Tetragonal Ti2TaMn3 from first principles

The starting structure is a calculated one from the Alexandria database (agm003435884).

Method
VASP relaxed the cell in r2SCAN, with PBE PAW potentials (Ti_sv, Mn_pv, Ta_pv), a 500 eV cutoff, Gaussian smearing of 0.1 eV. A copy was also relaxed with PBEsol (Quantum ESPRESSO) and the machine-learned potential PET-OMat-S.

Computing times, on virtual CPUs of a shared Intel Xeon server
Method | k-points | One run
r2SCAN (VASP) | 13×13×4 | not given
PBEsol (Quantum ESPRESSO) | 13×13×4 | 2.4 min on 8 CPUs
TASK (VASP) | 13×13×4 | not given
PET-OMat-S | n/a | under 1 s on 1 CPU
One run is the wall time to compute the 6-atom cell from scratch, at fixed geometry with those k-points, plus any analysis of its bands, orbitals and charges, which differs between methods.

The properties listed below are for a state with no moment on Mn. The formation energy's elemental references include antiferromagnetic fcc Mn. The density of states is a broadened average over interpolated bands, and can be 20% or more from the value at the Fermi level itself.

Properties
Property | Method and value
Formation energy (eV/atom) | r2SCAN gives −0.082, PET-OMat-S gives −0.293
Volume per atom (Å³) | r2SCAN gives 13.43, PBEsol gives 13.10, PET-OMat-S gives 13.66
Bulk modulus (GPa) | PET-OMat-S gives 178
Density of states at E_F (states/eV per atom) | r2SCAN gives 0.91, PBEsol gives 0.86
Shear modulus (GPa) | PET-OMat-S gives 67
Debye temperature from elasticity (K) | PET-OMat-S gives 383
Highest phonon at Γ (cm⁻¹) | PET-OMat-S gives 272

It has no band gap in r2SCAN, and the states at the Fermi level are mainly Mn d.

Stability
At 0 K, PBEsol in the program VASP finds no imaginary vibration at the zone centre.

Structure
The crystal is tetragonal (P4/mmm). Its primitive cell in extended XYZ format, in Å:
6
Lattice="2.9986 0 0 0 2.9986 0 0 0 8.9613" pbc="T T T"
Ti 0 0 3.015
Ti 0 0 5.946
Mn 1.499 1.499 4.481
Mn 1.499 1.499 1.509
Mn 1.499 1.499 7.452
Ta 0 0 0